Relaxed structures: ScTaO4

Films of ScTaO4 with (001) faces were cut to different thicknesses. Each has the bulk's composition, and bare surfaces. Indices refer to the conventional cell of the ordered crystal (P2/c). The in-plane lattice was held at the bulk's, and all atoms relaxed.

ScTaO4 (P2/c), relaxed in PBE (GPAW):
{"group": "P2/c", "cell": {"a": 4.832, "b": 5.748, "c": 5.153, "beta": 91.37}, "sites": [["O", "4g", 0.2173, 0.3914, 0.4333], ["O", "4g", 0.2653, 0.1177, 0.9053], ["Sc", "2f", 0.5, 0.1741, 0.25], ["Ta", "2e", 0, 0.3247, 0.75]]}

The (001) surface of ScTaO4 (P2/c), 5.1 Å film, relaxed in PBE (GPAW):
12
Lattice="5.748 0 0 0 4.8325 0 0 0 17.4665" pbc="T T F"
O 2.463 0.008 6.611
O 5.295 0.029 6.653
Ta 3.895 0.825 7.534
Sc 1.009 3.807 7.517
O 4.9 2.474 8.068
O 2.104 2.13 8.244
O 3.644 0.029 9.222
O 0.848 4.517 9.398
Ta 1.853 1.333 9.933
Sc 4.739 3.184 9.95
O 0.453 2.13 10.813
O 3.285 2.151 10.856
